Relaxed structures: CuSO4

In a sheet of CuSO4, one O atom in 16 (1-fold site) was replaced by N, F or Cl. All runs used one cell of 24 atoms, in which the atoms and the in-plane lattice relaxed.

A sheet of CuSO4, spin-polarized, relaxed in r2SCAN:
24
Lattice="6.7628 4.7383 0 -6.7628 4.7383 0 0 0 16.0418" pbc="T T F"
O -3.825 3.515 6.538
O 0.444 3.515 6.538
O 2.938 3.515 6.538
O 0.444 8.253 6.538
S 1.691 3 7.154
S 1.691 7.739 7.154
O 1.691 1.557 7.271
O 1.691 6.295 7.271
O -1.691 5.752 7.511
O 5.072 5.752 7.511
Cu 0 0 8.021
Cu -3.381 4.738 8.021
Cu 0 4.738 8.021
Cu 3.381 4.738 8.021
O -5.072 3.724 8.531
O 1.691 3.724 8.531
O -1.691 3.182 8.771
O -1.691 7.92 8.771
S -1.691 1.738 8.888
S -1.691 6.476 8.888
O -0.444 1.223 9.504
O -2.938 5.961 9.504
O -0.444 5.961 9.504
O 3.825 5.961 9.504

A sheet of CuSO4, spin-polarized, relaxed in r2SCAN+D3(BJ)-ATM:
24
Lattice="6.7184 4.7207 0 -6.7184 4.7207 0 0 0 16.0418" pbc="T T F"
O -3.792 3.497 6.533
O 0.433 3.497 6.533
O 2.926 3.497 6.533
O 0.433 8.218 6.533
S 1.68 2.98 7.146
S 1.68 7.701 7.146
O 1.68 1.536 7.255
O 1.68 6.257 7.255
O -1.68 5.747 7.514
O 5.039 5.747 7.514
Cu 0 0 8.021
Cu -3.359 4.721 8.021
Cu 0 4.721 8.021
Cu 3.359 4.721 8.021
O -5.039 3.695 8.528
O 1.68 3.695 8.528
O -1.68 3.184 8.787
O -1.68 7.905 8.787
S -1.68 1.74 8.896
S -1.68 6.461 8.896
O -0.433 1.224 9.508
O -2.926 5.944 9.508
O -0.433 5.944 9.508
O 3.792 5.944 9.508

N substituting for O (1-fold site) in a sheet of CuSO4, 1 in 16, spin-polarized, not the ground state, relaxed in r2SCAN:
24
Lattice="7.1217 4.4832 0 -7.1217 4.4832 0 0 0 16.0418" pbc="T T F"
O -4.122 3.337 6.733
O 0.561 7.82 6.733
O 0.521 2.975 6.812
O 3.04 2.975 6.812
O 1.78 5.734 6.825
O -1.349 5.654 7.32
O 4.91 5.654 7.32
S 1.78 7.122 7.287
S 1.78 2.575 7.484
N -5.341 5.552 7.794
Cu 0.08 0.122 8.022
Cu 0.133 4.507 8.045
Cu 3.427 4.507 8.045
Cu -3.641 4.605 8.022
O -2.115 3.302 8.616
O -1.446 7.785 8.616
S -2.026 1.833 8.653
O 1.78 3.549 8.714
S -1.535 6.316 8.653
O 1.78 7.277 8.733
O -0.648 1.495 9.135
O -2.913 5.978 9.135
O -0.481 5.703 9.497
O 4.042 5.703 9.497

N substituting for O (1-fold site) in a sheet of CuSO4, 1 in 16, spin-polarized, not the ground state, relaxed in PBEsol:
24
Lattice="7.117 4.4836 0 -7.117 4.4836 0 0 0 16.0418" pbc="T T F"
O -4.111 3.335 6.735
O 0.553 7.819 6.735
O 0.512 2.98 6.804
O 3.047 2.98 6.804
O 1.779 5.728 6.818
O -1.338 5.648 7.312
O 4.897 5.648 7.312
S 1.779 7.123 7.297
S 1.779 2.571 7.475
N -5.338 5.544 7.8
Cu 0.083 0.126 8.028
Cu 0.152 4.52 8.026
Cu 3.406 4.52 8.026
Cu -3.641 4.609 8.028
O -2.12 3.309 8.625
O -1.439 7.793 8.625
S -2.033 1.832 8.656
O 1.779 3.562 8.709
S -1.525 6.315 8.656
O 1.779 7.269 8.75
O -0.651 1.493 9.146
O -2.908 5.977 9.146
O -0.458 5.695 9.495
O 4.017 5.695 9.495

N substituting for O (1-fold site) in a sheet of CuSO4, 1 in 16, spin-polarized, not the ground state, relaxed in r2SCAN+D3(BJ)-ATM:
24
Lattice="7.0756 4.4746 0 -7.0756 4.4746 0 0 0 16.0418" pbc="T T F"
O -4.087 3.329 6.723
O 0.549 7.804 6.723
O 0.509 2.97 6.807
O 3.029 2.97 6.807
O 1.769 5.719 6.808
O -1.353 5.648 7.327
O 4.891 5.648 7.327
S 1.769 7.104 7.273
S 1.769 2.569 7.477
N -5.307 5.538 7.782
Cu 0.078 0.12 8.021
Cu 0.126 4.495 8.048
Cu 3.412 4.495 8.048
Cu -3.616 4.594 8.021
O -2.094 3.302 8.627
O -1.444 7.776 8.627
S -2.005 1.833 8.663
O 1.769 3.538 8.711
S -1.533 6.307 8.663
O 1.769 7.257 8.72
O -0.63 1.492 9.148
O -2.908 5.967 9.148
O -0.476 5.695 9.502
O 4.014 5.695 9.502

Cl substituting for O (1-fold site) in a sheet of CuSO4, 1 in 16, spin-polarized, not the ground state, relaxed in r2SCAN:
24
Lattice="7.2945 4.4962 0 -7.2945 4.4962 0 0 0 16.0418" pbc="T T F"
Cl 1.824 2.029 4.698
S 1.824 2.657 6.613
O 0.604 3.453 6.733
O 3.043 3.453 6.733
O -4.226 3.012 7.039
O 0.579 7.508 7.039
O 1.824 1.461 7.434
O -1.296 1.2 7.518
O -2.352 5.696 7.518
S 1.824 7.137 7.737
O 1.824 5.672 8.036
Cu 0.009 4.603 8.206
Cu 3.639 4.603 8.206
Cu -7.192 4.49 8.329
Cu -3.75 4.49 8.329
S -1.526 1.858 8.846
O -1.431 3.328 8.797
O 5.078 3.328 8.797
S -2.122 6.354 8.846
O -5.471 3.5 8.998
O -0.758 6.021 9.319
O 4.405 6.021 9.319
O -0.453 1.274 9.706
O -3.194 5.771 9.706

Cl substituting for O (1-fold site) in a sheet of CuSO4, 1 in 16, spin-polarized, not the ground state, relaxed in PBEsol:
24
Lattice="7.3322 4.4985 0 -7.3322 4.4985 0 0 0 16.0418" pbc="T T F"
Cl 1.833 2.123 4.662
S 1.833 2.699 6.595
O 0.603 3.496 6.727
O 3.063 3.496 6.727
O -4.247 3.006 7.042
O 0.58 7.505 7.042
O 1.833 1.479 7.395
O -1.254 1.178 7.514
O -2.412 5.677 7.514
S 1.833 7.134 7.744
O 1.833 5.669 8.071
Cu 0.007 4.593 8.22
Cu 3.659 4.593 8.22
Cu -7.182 4.509 8.314
Cu -3.816 4.509 8.314
O -1.405 3.313 8.82
O 5.071 3.313 8.82
S -1.506 1.836 8.851
S -2.16 6.335 8.851
O -5.499 3.525 9.004
O -0.78 6.004 9.306
O 4.446 6.004 9.306
O -0.438 1.235 9.72
O -3.228 5.733 9.72

Cl substituting for O (1-fold site) in a sheet of CuSO4, 1 in 16, spin-polarized, not the ground state, relaxed in r2SCAN+D3(BJ)-ATM:
24
Lattice="7.2129 4.4886 0 -7.2129 4.4886 0 0 0 16.0418" pbc="T T F"
Cl 1.803 1.985 4.711
S 1.803 2.64 6.616
O 0.584 3.437 6.726
O 3.023 3.437 6.726
O -4.165 3.008 7.024
O 0.558 7.496 7.024
O -1.311 1.211 7.522
O 1.803 1.455 7.451
O -2.296 5.7 7.522
S 1.803 7.124 7.718
O 1.803 5.654 8.005
Cu 0.007 4.592 8.203
Cu 3.6 4.592 8.203
Cu -7.128 4.477 8.328
Cu -3.692 4.477 8.328
O -1.438 3.336 8.805
O 5.045 3.336 8.805
S -1.524 1.865 8.855
S -2.083 6.353 8.855
O -5.41 3.482 8.986
O -0.726 6.013 9.342
O 4.332 6.013 9.342
O -0.44 1.289 9.702
O -3.167 5.778 9.702
